Computed properties of K3HF2 (P-3m1)

K3HF2 was derived from Na3HF2 (P-3m1) by replacing Na by K.

Method
r2SCAN: meta-GGA DFT (our DFT code), gave the structure
HSE06: hybrid DFT (our DFT code), at the r2SCAN geometry
PBEsol: plane-wave DFT (VASP), relaxed for itself
RPA@r2SCAN: random-phase approximation (VASP), at the r2SCAN geometry

Computing times, on virtual CPUs of a shared AMD EPYC server
Method | k-points | One run
r2SCAN (our DFT code) | 8×8×3 | 22 s on 1 CPU
r2SCAN (VASP) | 8×8×3 | not given
PBEsol (VASP) | 8×8×3 | not given
LAK (VASP) | 8×8×3 | not given
MS0 (VASP) | 8×8×3 | not given
HSE06 (our DFT code) | 8×8×3 | 30 s on 2 CPUs
RPA@r2SCAN (VASP) | n/a | not given
HSE06+BSE (VASP) | 9×9×3 | not given
One run is the wall time to compute the 6-atom cell from scratch, at fixed geometry with those k-points, plus any analysis of its bands, orbitals and charges, which differs between methods. The time of a method with +BSE in its name includes its semilocal bands and screening, but not the run whose gap it borrows. The RPA's time for a cell covers about twenty starts of its program, on the primitive cell and several k-meshes, which count as one run.

The RPA's numerical error is about 5 meV per atom in a crystal with a clear gap and 15 in one without, or at times three times that, so it doesn't resolve smaller differences.

Structure
The crystal is trigonal, P-3m1 (No. 164), with a = 3.826 Å, c = 9.371 Å. Its sites are H 1b (0, 0, 1/2); F 2d (2/3, 1/3, 0.161); K 1a (0, 0, 0), 2d (1/3, 2/3, 0.322).

Properties
Property | r2SCAN | HSE06 | PBEsol | RPA@r2SCAN
Band gap (eV) | 3.94 | 4.67 | 3.38 | n/a
Formation energy (eV/atom) | −2.044 | n/a | −1.887 | −2.043
Volume per atom (Å³) | 19.80 | n/a | 19.57 | n/a
Harmonic-mean electron mass (m_e) | 0.559 | 0.552 | 0.548 | n/a
Highest TO phonon at Γ (cm⁻¹) | n/a | n/a | 757 | n/a

In r2SCAN the gap is indirect; the valence edge is mainly H s; the conduction edge is mainly K s. LDA in our DFT code disagrees on the volume per atom, giving 18.06 Å³. Excitons were added by the Bethe-Salpeter equation (HSE06+BSE, in VASP), on PBEsol bands moved rigidly to the gap of HSE06. In tests, such excitons' binding energies lay up to 35% above those of published calculations. The ions are held still. In a polar crystal their screening weakens the real binding, at times severalfold if it is well under 1 eV. The equation's k-mesh and limited bands can put its refractive index 5% off, or 10% near the absorption edge. HSE06's gap is often 1 to 3 eV too narrow in a wide-gap crystal, and about 1 eV in a thin film, which puts the excitons too low by as much, and an index up to 15% too high. In HSE06+BSE, the lowest direct exciton's binding energy is 1.79 eV, the lowest bright exciton's energy is 3.92 eV and the mean refractive index at 589 nm is 1.66. The binding energy counts from the smallest direct gap, and that exciton is bright. The cohesive energies that follow leave out zero-point motion and spin-orbit coupling. Auxiliary-field quantum Monte Carlo (AFQMC, in our DFT code with VASP) gives a cohesive energy of 3.15 ± 0.08 eV/atom at the r2SCAN geometry, while PBEsol gives 3.19, r2SCAN gives 3.15, Hartree-Fock gives 2.22 and the RPA on Hartree-Fock's orbitals gives 3.00.

Stability
At 0 K, PBEsol finds no imaginary vibration at the zone centre.